Nb4AsN3 (C2)

This crystal was modelled from NbP (I41md) by replacing P by N, then replacing 25% of the N by As in an ordered pattern.

r2SCAN: meta-GGA DFT (VASP), gave the structure
PBE: plane-wave DFT (VASP), relaxed for itself
PET-MAD-S 1.6: machine-learned potential, relaxed for itself

Computing times, on virtual CPUs of a shared server
Method | k-points | One run
r2SCAN (VASP) | 10×9×10 | 2.5 min on 16 CPUs
PBE (VASP) | 10×9×10 | 2.9 min on 6 CPUs
PET-MAD-S 1.6 | n/a | under 1 s on 1 CPU
One run is the wall time to compute the 8-atom cell from scratch, at fixed geometry with those k-points, plus any analysis of its bands, orbitals and charges, which differs between methods.

The crystal is monoclinic (C2). Its primitive cell in fractional coordinates:
a, b, c = 4.303, 4.32, 5.863 Å; α, β, γ = 89.15°, 68.47°, 87.69°
As 0.0935 0 0.8129
N 0.5712 0.5 0.8577
N 0.0863 0.2535 0.3329
N 0.5808 0.7465 0.3329
Nb 0.4889 0 0.0223
Nb 0.9911 0.5 0.0177
Nb 0.5237 0.2656 0.4813
Nb 0.995 0.7344 0.4813

Formation energy (eV/atom): r2SCAN gives −0.823, PBE gives −0.659, PET-MAD-S 1.6 gives −0.812
Volume per atom (Å³): r2SCAN gives 12.66, PBE gives 12.76, PET-MAD-S 1.6 gives 12.67
Bulk modulus (GPa): PET-MAD-S 1.6 gives 245

It has no band gap in r2SCAN.

At 0 K, PET-MAD-S 1.6 finds no imaginary vibration in a supercell of 64 atoms. Its r2SCAN energy of mixing from NbN and NbAs in the I41md structure is +388 meV/atom.